Ag3CuI4 (I-42m)

The starting structure is a calculated one from the Alexandria database (agm003556921).

We optimised the atoms and lattice with plane-wave r2SCAN in VASP, keeping the symmetry. We then ran the hybrid HSE06 (VASP) on the result. For comparison we relaxed it with PBEsol (VASP) and the machine-learned potential PET-OMAD-S.

Computing times, on virtual CPUs of a shared Intel Xeon server
Method | k-points | One run
r2SCAN (VASP) | 5×5×5 | 11 min on 2 CPUs
PBEsol (VASP) | 5×5×5 | 2.8 min on 1 CPU
HSE06 (VASP) | 3×3×3 | 2.8 min on 16 CPUs
PET-OMAD-S | n/a | under 1 s on 1 CPU
One run is the wall time to compute the 8-atom cell from scratch, at fixed geometry with those k-points, plus any analysis of its bands, orbitals and charges, which differs between methods.

Spin-orbit coupling is left out of the properties listed below, though the crystal holds I. The formation energy's elemental references include the I2 molecule.

The crystal is tetragonal, I-42m (No. 121), with a = 6.437 Å, c = 12.818 Å. Its sites are Cu 2b (0, 0, 1/2); Ag 2a (0, 0, 0), 4d (0, 1/2, 1/4); I 8i (0.266, 0.266, 0.1180). Cu has 4 I at 2.61 Å; Ag has 4 I at 2.84 to 2.85 Å.

Property | r2SCAN | HSE06 | PBEsol | PET-OMAD-S
Band gap (eV) | 1.53 | 2.40 | 1.05 | n/a
Formation energy (eV/atom) | −0.397 | n/a | −0.335 | −0.285
Volume per atom (Å³) | 33.19 | n/a | 31.51 | 31.74
Bulk modulus (GPa) | n/a | n/a | 37 | 36
Harmonic-mean electron mass (m_e) | 0.192 | n/a | 0.144 | n/a
Harmonic-mean hole mass (m_e) | 0.53 | n/a | 0.37 | n/a
Shear modulus (GPa) | n/a | n/a | 8 | 7
Debye temperature from elasticity (K) | n/a | n/a | 125 | 119
Highest TO phonon at Γ (cm⁻¹) | n/a | n/a | 144 | 146

In r2SCAN the gap is direct; the valence edge is mainly Cu d and I p; the conduction edge is mainly Ag s and I s.

At 0 K, PBEsol finds no imaginary vibration at the zone centre.